Cubic CePr3H12 from first principles

CePr3H12 was modelled from LaH3 (Fm-3m) by replacing La by Ce, then replacing 75% of the Ce by Pr in an ordered pattern.

The DFT code relaxed the cell in PBE, with the DFT code's soft PAW datasets, plane waves to 420 eV, Gaussian smearing of 0.1 eV. A copy was also relaxed with the machine-learned potential PET-OMat-S and r2SCAN.

Computing times, on virtual CPUs of a shared Intel Xeon (Granite Rapids) server
Method | k-points | One run
PBE | 6×6×6 | 93 s on 2 CPUs
r2SCAN | 6×6×6 | 4.7 min on 2 CPUs
PET-OMat-S | n/a | under 1 s on 1 CPU
One run is the wall time to compute the 16-atom cell from scratch, at fixed geometry with those k-points, plus any analysis of its bands, orbitals and charges, which differs between methods.

A machine-learned potential finds that this structure, once disturbed, distorts and gains at least 9 meV per atom. PBE: Without U the 4f levels lie too near the Fermi level. r2SCAN: Without U the 4f levels lie too near the Fermi level. The spins were started parallel, and another order may lie lower.

The crystal is cubic (Pm-3m). Its primitive cell in extended XYZ format, in Å:
16
Lattice="0 0 -5.4019 0 -5.4019 0 -5.4019 0 0" pbc="T T T"
H -2.701 -2.701 -2.701
H 0 0 -2.701
H 0 -2.701 0
H -2.701 0 0
H -1.34 -1.361 -1.361
H -4.061 -4.041 -1.361
H -4.061 -1.361 -4.041
H -1.34 -4.041 -4.041
H -4.061 -4.041 -4.041
H -1.34 -1.361 -4.041
H -1.34 -4.041 -1.361
H -4.061 -1.361 -1.361
Pr 0 0 0
Pr -2.701 -2.701 0
Pr -2.701 0 -2.701
Ce 0 -2.701 -2.701

Formation energy (eV/atom): PBE gives −0.561, PET-OMat-S gives −0.526, r2SCAN gives −0.663
Spin moment per atom (μB): PBE gives 0.45, r2SCAN gives 0.45
Volume per atom (Å³): PBE gives 9.85, PET-OMat-S gives 10.24, r2SCAN gives 9.95
Bulk modulus (GPa): PET-OMat-S gives 75

It has no band gap in PBE, and the states at the Fermi level are mainly Pr f and Ce f.

At 0 K, PET-OMat-S finds it unstable, with imaginary vibration at the zone centre (down to 95i cm⁻¹).